Relaxed structures: CaMoO4

In CaMoO4, one Ca atom in 4 was replaced by Cu, Sr or In. All runs used one cell of 24 atoms, in which the atoms and the lattice relaxed.

CaMoO4 (started in I41/a), relaxed in LDA+U (SIESTA):
{"group": "C2/c", "cell": {"a": 7.276, "b": 11.096, "c": 5.145, "beta": 134.99}, "sites": [["Ca", "4e", 0, 0.375, 0.75], ["Mo", "4e", 0, 0.125, 0.25], ["O", "8f", 0.1585, 0.2126, 0.1651], ["O", "8f", 0.2434, 0.0374, 0.652]]}

Cu substituting for Ca in CaMoO4 (I41/a), 1 in 4, spin-polarized, relaxed in r2SCAN (our DFT code):
24
Lattice="-2.6554 -2.7528 -5.8532 2.526 2.3736 -5.62 5.2134 -5.1576 -0.1153" pbc="T T T"
O 3.708 -4.701 -9.717
O 0.995 -1.307 -9.337
Ca 5.074 -2.905 -8.651
Mo 2.361 -0.348 -8.575
Cu 0.086 -2.61 -8.196
O 3.415 -6.653 -7.788
O 1.725 -4.104 -7.799
O 3.358 -1.494 -7.662
O 1.738 0.989 -7.588
O 4.341 -4.138 -6.732
O 0.799 -1.435 -6.67
Ca 2.606 -2.726 -5.761
Mo -0.077 -0.242 -5.651
Ca 2.516 2.277 -5.603
O 1.237 -4.559 -5.027
O 3.945 -0.857 -5.003
O 3.82 -6.214 -4.862
O 1.12 0.583 -4.683
O 0.991 -2.053 -4.076
O 3.889 -3.486 -3.885
Mo 5.132 -2.708 -2.868
O 3.506 -3.849 -1.185
O 1.906 -1.142 -1.185
Mo 2.719 -2.516 -0.285

Cu substituting for Ca in CaMoO4 (I41/a), 1 in 4, spin-polarized, relaxed in PBEsol (our DFT code):
24
Lattice="-2.6534 -2.7631 -5.8522 2.4958 2.3513 -5.5915 5.1755 -5.1405 -0.117" pbc="T T T"
O 3.64 -4.71 -9.688
O 0.951 -1.337 -9.311
Ca 5.017 -2.927 -8.622
Mo 2.311 -0.372 -8.547
Cu 0.057 -2.625 -8.163
O 3.398 -6.674 -7.781
O 1.656 -4.112 -7.771
O 3.331 -1.51 -7.644
O 1.706 0.977 -7.562
O 4.273 -4.146 -6.721
O 0.803 -1.428 -6.656
Ca 2.578 -2.724 -5.749
Mo -0.093 -0.259 -5.631
Ca 2.486 2.248 -5.568
O 1.234 -4.561 -5.022
O 3.921 -0.876 -4.999
O 3.763 -6.223 -4.848
O 1.092 0.584 -4.662
O 0.962 -2.059 -4.096
O 3.846 -3.488 -3.877
Mo 5.074 -2.719 -2.837
O 3.52 -3.838 -1.207
O 1.873 -1.131 -1.167
Mo 2.726 -2.501 -0.299

Cu substituting for Ca in CaMoO4 (I41/a), 1 in 4, spin-polarized, relaxed in LDA+U (SIESTA):
24
Lattice="-2.5688 -2.7172 -5.6174 2.5117 2.3477 -5.4267 5.1157 -5.0975 -0.1404" pbc="T T T"
O 3.697 -4.619 -9.404
O 1.056 -1.292 -9.086
Ca 5.018 -2.869 -8.35
Mo 2.369 -0.3 -8.285
Cu 0.081 -2.618 -8.026
O 3.443 -6.564 -7.464
O 1.697 -4.009 -7.503
O 3.391 -1.439 -7.373
O 1.715 1.007 -7.266
O 4.286 -4.101 -6.5
O 0.86 -1.407 -6.489
Ca 2.572 -2.718 -5.593
Mo -0.002 -0.265 -5.403
Ca 2.498 2.26 -5.404
O 1.215 -4.461 -4.786
O 3.856 -0.887 -4.768
O 3.796 -6.202 -4.64
O 1.195 0.572 -4.414
O 1.056 -1.948 -3.947
O 3.844 -3.501 -3.812
Mo 5.039 -2.673 -2.774
O 3.485 -3.792 -1.195
O 1.808 -1.153 -1.197
Mo 2.626 -2.5 -0.278

Sr substituting for Ca in CaMoO4 (I41/a), 1 in 4, relaxed in r2SCAN (our DFT code):
24
Lattice="-2.6356 -2.6376 -5.764 2.6356 2.6376 -5.764 5.2765 -5.2806 0" pbc="T T T"
O 1.376 -0.743 -9.657
O 3.927 -4.505 -9.59
Mo 2.64 -5.279 -8.636
Sr 0.001 -2.639 -8.641
O 3.397 -1.3 -7.705
O 1.876 1.297 -7.705
O 3.397 -6.529 -7.631
O 1.882 -4.03 -7.631
O 4.495 -3.978 -6.745
O 0.811 -1.228 -6.7
Mo 5.256 -5.249 -5.766
Ca 2.65 -2.651 -5.764
Ca 7.9 -2.633 -5.764
Mo 5.294 -0.034 -5.766
O 3.983 -6.031 -4.805
O 1.296 -4.528 -4.805
O 4.04 -0.844 -4.806
O 1.234 0.842 -4.806
O 1.262 -1.897 -3.893
O 3.988 -3.416 -3.826
Ca 2.64 -5.279 -2.887
Mo 0.001 -2.639 -2.892
O 3.42 -3.943 -0.981
O 1.827 -1.412 -0.936

Sr substituting for Ca in CaMoO4 (I41/a), 1 in 4, relaxed in PBEsol (our DFT code):
24
Lattice="-2.6234 -2.6256 -5.7246 2.6234 2.6256 -5.7246 5.2527 -5.257 0" pbc="T T T"
O 1.366 -0.748 -9.598
O 3.913 -4.476 -9.534
Mo 2.628 -5.256 -8.579
Sr 0.001 -2.627 -8.582
O 3.391 -6.502 -7.571
O 1.865 -4.009 -7.571
O 3.39 -1.298 -7.642
O 1.859 1.295 -7.642
O 4.468 -3.956 -6.708
O 0.816 -1.225 -6.663
Mo 5.233 -5.226 -5.727
Ca 2.639 -2.639 -5.724
Ca 7.863 -2.621 -5.724
Mo 5.27 -0.034 -5.727
O 3.961 -6.011 -4.765
O 1.294 -4.5 -4.765
O 4.019 -0.849 -4.763
O 1.23 0.846 -4.763
O 1.26 -1.881 -3.874
O 3.966 -3.41 -3.81
Ca 2.628 -5.256 -2.867
Mo 0.001 -2.627 -2.869
O 3.411 -3.929 -0.983
O 1.81 -1.403 -0.939

Sr substituting for Ca in CaMoO4 (I41/a), 1 in 4, relaxed in LDA+U (SIESTA):
24
Lattice="-2.5942 -2.5967 -5.6164 2.5942 2.5967 -5.6164 5.1947 -5.1995 0" pbc="T T T"
O 3.881 -4.39 -9.378
O 1.357 -0.768 -9.442
Sr 0.002 -2.598 -8.417
Mo 2.596 -0.002 -8.419
O 3.387 -1.297 -7.477
O 1.805 1.294 -7.477
O 3.385 -6.421 -7.402
O 1.813 -3.975 -7.402
O 4.39 -3.902 -6.601
O 0.855 -1.199 -6.561
Mo 5.171 -5.165 -5.619
Ca 2.61 -2.61 -5.617
Ca 7.777 -2.593 -5.617
Mo 5.216 -0.037 -5.619
O 3.909 -5.978 -4.661
O 1.289 -4.418 -4.661
O 3.988 -0.883 -4.641
O 1.203 0.88 -4.641
O 3.911 -3.409 -3.761
O 1.24 -1.832 -3.825
Ca 2.599 -5.198 -2.815
Mo 5.193 -2.601 -2.814
O 3.402 -3.897 -0.985
O 1.743 -1.401 -0.944

In substituting for Ca in CaMoO4 (I41/a), 1 in 4, relaxed in r2SCAN (our DFT code):
24
Lattice="-2.5932 -2.5932 -5.6448 2.5932 2.5932 -5.6448 5.1846 -5.1847 0" pbc="T T T"
O 3.851 -4.364 -9.446
O 1.313 -0.844 -9.387
Ca 5.185 -2.592 -8.461
Mo 2.593 0 -8.439
O 3.433 -6.468 -7.552
O 1.751 -3.902 -7.552
O 3.417 -1.253 -7.484
O 1.768 1.254 -7.484
O 4.376 -3.952 -6.593
O 0.79 -1.308 -6.626
Ca 2.588 -7.769 -5.645
Mo -0.014 -5.159 -5.644
Ca 2.596 -2.601 -5.645
Mo 0.013 -0.026 -5.644
O 3.942 -6.015 -4.677
O 1.241 -4.356 -4.677
O 3.886 -0.769 -4.681
O 1.3 0.77 -4.681
O 3.926 -3.413 -3.801
O 1.279 -1.748 -3.743
Mo 5.185 -2.592 -2.852
In 2.593 0 -2.83
O 1.802 -1.284 -0.981
O 3.401 -3.825 -0.949

In substituting for Ca in CaMoO4 (I41/a), 1 in 4, relaxed in PBEsol (our DFT code):
24
Lattice="-2.5926 -2.5893 -5.6164 2.5926 2.5893 -5.6164 5.1739 -5.1672 0" pbc="T T T"
O 3.849 -4.345 -9.405
O 1.324 -0.833 -9.363
Ca 5.177 -2.581 -8.419
Mo 2.59 0.003 -8.397
O 3.416 -6.434 -7.493
O 1.753 -3.906 -7.493
O 3.411 -1.254 -7.442
O 1.768 1.26 -7.442
O 4.37 -3.926 -6.568
O 0.799 -1.29 -6.596
Ca 2.579 -7.746 -5.618
Mo -0.013 -5.155 -5.612
Ca 2.589 -2.594 -5.618
Mo 0.008 -0.018 -5.612
O 3.924 -5.992 -4.65
O 1.245 -4.348 -4.65
O 3.892 -0.781 -4.643
O 1.288 0.787 -4.643
O 3.912 -3.406 -3.789
O 1.263 -1.751 -3.747
Mo 5.177 -2.581 -2.847
In 2.59 0.003 -2.815
O 3.391 -3.825 -0.951
O 1.788 -1.293 -0.98

In substituting for Ca in CaMoO4 (I41/a), 1 in 4, relaxed in LDA+U (SIESTA):
24
Lattice="-2.5722 -2.5624 -5.5034 2.5722 2.5624 -5.5034 5.1194 -5.0999 0" pbc="T T T"
O 3.804 -4.248 -9.242
O 1.303 -0.865 -9.201
Ca 5.126 -2.544 -8.246
Mo 2.566 0.006 -8.242
O 3.412 -6.36 -7.324
O 1.695 -3.852 -7.324
O 3.409 -1.231 -7.271
O 1.723 1.243 -7.271
O 4.29 -3.88 -6.459
O 0.819 -1.281 -6.483
Ca 2.544 -7.649 -5.507
Mo -0.02 -5.091 -5.489
Ca 2.563 -2.563 -5.507
Mo 0.008 -0.021 -5.489
O 3.882 -5.961 -4.524
O 1.225 -4.252 -4.524
O 3.85 -0.806 -4.526
O 1.282 0.818 -4.526
O 3.875 -3.402 -3.739
O 1.256 -1.685 -3.697
Mo 5.126 -2.544 -2.795
In 2.566 0.006 -2.758
O 3.389 -3.769 -0.955
O 1.74 -1.268 -0.98
